CaAg3Ga2 (Cmmm)

The starting structure is a calculated one, made by putting other elements into a structure from the Materials Project or the Crystallography Open Database and relaxing it with the learned potential PET-OMat.

r2SCAN: meta-GGA DFT (our DFT code), gave the structure
HSE06: hybrid DFT (our DFT code), relaxed for itself

Computing times, on virtual CPUs of a shared AMD EPYC server
Method | k-points | One run
r2SCAN (our DFT code) | 8×8×8 | 60 s on 1 CPU
r2SCAN+D3(BJ)-ATM (our DFT code) | 8×8×8 | 38 s on 1 CPU
HSE06 (our DFT code) | 7×7×7 | 45 s on 6 CPUs
HSEsol+SOC (our DFT code) | 7×7×7 | 2.1 min on 16 CPUs
One run is the wall time to compute the 6-atom cell from scratch, at fixed geometry with those k-points, plus any analysis of its bands, orbitals and charges, which differs between methods.

The plasma energy is the unscreened one, from the bands' slopes on the Fermi surface, which was sampled on a fine grid of its own, and not on the k-mesh. It is not the plasmon's energy, which is shifted by transitions between bands. Among metals that have been measured, Drude fits to optical data mostly come within 10% of such values for simple and noble metals. They are up to about 40% lower for transition metals and their compounds, and lower still for strongly correlated ones. The mean over directions is a root mean square. The resistivity is only the part that phonons cause in a perfect, ordered crystal, by the Boltzmann equation with harmonic phonons and no thermal expansion. In tests, half of 74 compounds measured 1.1 to 2 times r2SCAN's value, or 1.2 to 2.1 times PBEsol's, in part from their defects. A quarter measured more, carbides often several times as much, and a few about a third less than was computed. The mean over directions is the inverse of the mean conductivity, and is near a polycrystal's value. HSE06 tends to make a metal's bands too wide and its moments too large, so a GGA is often nearer to measurement.

Orthorhombic, Cmmm (No. 65), with a = 5.301 Å, b = 9.751 Å, c = 4.519 Å
Ca 2a (0, 0, 0)
Ga 4f (1/4, 1/4, 1/2)
Ag 2c (0, 1/2, 1/2), 4i (0, 0.323, 0)

At 0 K, r2SCAN finds no imaginary vibration in a supercell of 72 atoms.

Property | Method and value
Formation energy (eV/atom) | r2SCAN gives −0.254, HSE06 gives −0.256
Volume per atom (Å³) | r2SCAN gives 19.47, HSE06 gives 19.96
Resistivity from phonons at 300 K (mean over directions), in μΩ cm | r2SCAN gives 17.6
Drude plasma energy (mean over directions), in eV | r2SCAN gives 6.02

It has no band gap in r2SCAN. It has none in HSE06 or HSEsol+SOC either. VdW-DF2 in the program VASP disagrees on the volume per atom, giving 22.62 Å³.